Relaxed structures: YCo4Ga8

One point defect at a time was put into YCo4Ga8: Ga vacancy (14-fold site); H interstitial. The perfect cell has 26 atoms. Its lattice was held, and the atoms relaxed.

YCo4Ga8 (I4/mmm), relaxed in r2SCAN:
{"group": "I4/mmm", "cell": {"a": 8.415, "c": 5.13}, "sites": [["Co", "8f", 0.25, 0.25, 0.25], ["Ga", "8i", 0, 0.34, 0], ["Ga", "8j", 0, 0.2257, 0.5], ["Y", "2a", 0, 0, 0]]}

YCo4Ga8 (I4/mmm), relaxed in PBEsol:
{"group": "I4/mmm", "cell": {"a": 8.393, "c": 5.096}, "sites": [["Co", "8f", 0.25, 0.25, 0.25], ["Ga", "8i", 0, 0.3395, 0], ["Ga", "8j", 0, 0.2238, 0.5], ["Y", "2a", 0, 0, 0]]}

A neutral Ga vacancy (14-fold site) in YCo4Ga8 (I4/mmm), 26-atom cell, relaxed in r2SCAN:
25
Lattice="-4.2075 4.2075 2.5648 4.2075 4.2075 2.5648 -4.2075 4.2075 -7.6945" pbc="T T T"
Ga -2.271 4.233 -5.137
Ga -4.334 6.283 -5.133
Co -2.19 10.426 -3.889
Co -2.183 6.362 -3.848
Ga -1.375 4.207 -2.565
Ga -0.017 6.518 -2.565
Ga -4.261 7.085 -2.577
Ga -4.259 9.786 -2.577
Ga -1.877 8.416 -2.537
Co -2.132 6.317 -1.307
Co 2.075 6.306 -1.258
Co -2.137 10.443 -1.237
Ga -0.052 2.837 0.012
Ga -2.271 4.182 0.007
Ga -0.053 5.537 0.012
Ga -4.224 6.105 0
Ga -2.894 8.415 0
Y -0.003 8.415 0
Co -2.137 6.387 1.237
Co 2.017 2.197 1.324
Co 2.025 6.26 1.283
Ga -1.877 8.413 2.537
Y -3.681 4.207 2.565
Ga 1.719 4.207 2.565
Ga -0.126 6.339 2.568

A neutral Ga vacancy (14-fold site) in YCo4Ga8 (I4/mmm), 26-atom cell, relaxed in PBEsol:
25
Lattice="-4.1966 4.1966 2.5482 4.1966 4.1966 2.5482 -4.1966 4.1966 -7.6445" pbc="T T T"
Ga -2.279 4.224 -5.12
Ga -4.321 6.266 -5.099
Co -2.189 10.401 -3.858
Co -2.172 6.337 -3.82
Ga -4.245 7.064 -2.555
Ga -4.244 9.757 -2.553
Y -4.194 4.197 -2.548
Ga -1.375 4.197 -2.548
Ga -0.013 6.518 -2.546
Ga -1.841 8.395 -2.521
Co -2.125 6.295 -1.297
Co 2.072 6.295 -1.251
Co -2.135 10.416 -1.231
Ga -0.048 2.833 0.005
Ga -2.279 4.169 0.024
Ga -0.049 5.525 0.007
Ga -4.21 6.072 -0.002
Ga -2.875 8.393 0
Co -2.135 6.37 1.231
Co 2.008 2.189 1.31
Co 2.024 6.252 1.272
Y -3.716 4.197 2.548
Ga 1.687 4.197 2.548
Ga -1.841 8.392 2.521
Ga -0.124 6.323 2.551

A neutral H interstitial in YCo4Ga8 (I4/mmm), 26-atom cell, relaxed in r2SCAN:
27
Lattice="-4.2075 4.2075 2.5648 4.2075 4.2075 2.5648 -4.2075 4.2075 -7.6945" pbc="T T T"
Ga -2.326 4.247 -5.227
Ga -4.232 6.164 -5.225
H -1.507 6.975 -5.223
Co -2.134 6.339 -3.921
Co -6.326 6.357 -3.941
Y -4.218 4.264 -2.66
Ga -1.356 4.252 -2.654
Ga -0.005 6.554 -2.656
Ga -4.224 7.119 -2.652
Ga -1.86 8.453 -2.659
Ga -4.147 9.751 -2.658
Co -2.125 2.161 -1.379
Co -6.323 6.366 -1.376
Co -2.118 6.365 -1.38
Ga -0.027 2.934 -0.103
Ga -2.325 4.268 -0.093
Ga -0.022 5.615 -0.092
Ga -4.222 6.156 -0.094
Ga -2.872 8.462 -0.096
Co -2.13 2.15 1.186
Co -2.121 6.369 1.191
Y -4.195 4.293 2.469
Ga -1.353 4.259 2.464
Ga 1.268 4.34 2.466
Ga -0.028 6.632 2.468
Ga -1.924 8.482 2.467
Co -2.14 6.35 3.731

A neutral H interstitial in YCo4Ga8 (I4/mmm), 26-atom cell, relaxed in PBEsol:
27
Lattice="-4.1966 4.1966 2.5482 4.1966 4.1966 2.5482 -4.1966 4.1966 -7.6445" pbc="T T T"
Ga -2.337 4.237 -5.193
Ga -4.22 6.135 -5.191
H -1.493 6.969 -5.188
Co -6.311 6.338 -3.916
Co -2.135 6.319 -3.89
Ga -1.356 4.24 -2.637
Y -4.208 4.254 -2.642
Ga -0.006 6.55 -2.64
Ga -4.215 7.098 -2.634
Ga -1.842 8.432 -2.643
Ga -4.141 9.728 -2.642
Co -2.119 2.157 -1.37
Co -6.307 6.348 -1.368
Co -2.113 6.35 -1.369
Ga -0.027 2.923 -0.104
Ga -2.33 4.257 -0.093
Ga -0.021 5.605 -0.092
Ga -4.211 6.124 -0.093
Ga -2.861 8.439 -0.096
Co -2.124 2.146 1.179
Co -2.113 6.353 1.181
Ga -1.351 4.246 2.448
Y -4.182 4.282 2.453
Ga 1.268 4.326 2.451
Ga -0.027 6.628 2.452
Ga -1.906 8.459 2.452
Co -2.136 6.328 3.703
